Relaxed structures: MoN

Films of MoN with (11-20) faces were cut to different thicknesses. Each has the bulk's composition, and bare surfaces. The in-plane lattice was held at the bulk's, and all atoms relaxed.

The (11-20) surface of MoN (P-6m2), 10.1 Å film, relaxed in PBE (Quantum ESPRESSO):
14
Lattice="2.8484 0 0 0 4.9715 0 0 0 21.6188" pbc="T T F"
N 0 0.806 6.569
Mo 1.424 4.269 6.683
Mo 1.424 1.616 7.896
N 0 3.261 7.908
Mo 1.424 4.143 9.349
N 0 0.827 9.384
Mo 1.424 1.645 10.809
N 0 3.312 10.809
N 0 0.827 12.235
Mo 1.424 4.143 12.27
Mo 1.424 1.616 13.722
N 0 3.261 13.711
Mo 1.424 4.269 14.936
N 0 0.806 15.05
